Relaxed structures: Ga2AlPAs2

In Ga2AlPAs2, every P atom was replaced by N or Sb. Each began in the structure of Ga2AlPAs2, and the atoms and the lattice relaxed within its symmetry.

Ga2AlPAs2 (I-4m2), relaxed in LDA (SIESTA):
{"group": "I-4m2", "cell": {"a": 3.942, "c": 16.708}, "sites": [["Al", "2a", 0, 0, 0], ["As", "4f", 0, 0.5, 0.5853], ["Ga", "4e", 0, 0, 0.3291], ["P", "2c", 0, 0.5, 0.25]]}

Ga2AlNAs2 (I-4m2), relaxed in LDA (SIESTA):
{"group": "I-4m2", "cell": {"a": 3.725, "c": 15.718}, "sites": [["Al", "2a", 0, 0, 0], ["As", "4f", 0, 0.5, 0.5949], ["Ga", "4e", 0, 0, 0.3103], ["N", "2c", 0, 0.5, 0.25]]}

Ga2AlSbAs2 (I-4m2), relaxed in LDA (SIESTA):
{"group": "I-4m2", "cell": {"a": 4.11, "c": 17.289}, "sites": [["Al", "2a", 0, 0, 0], ["As", "4f", 0, 0.5, 0.5789], ["Ga", "4e", 0, 0, 0.3412], ["Sb", "2c", 0, 0.5, 0.25]]}
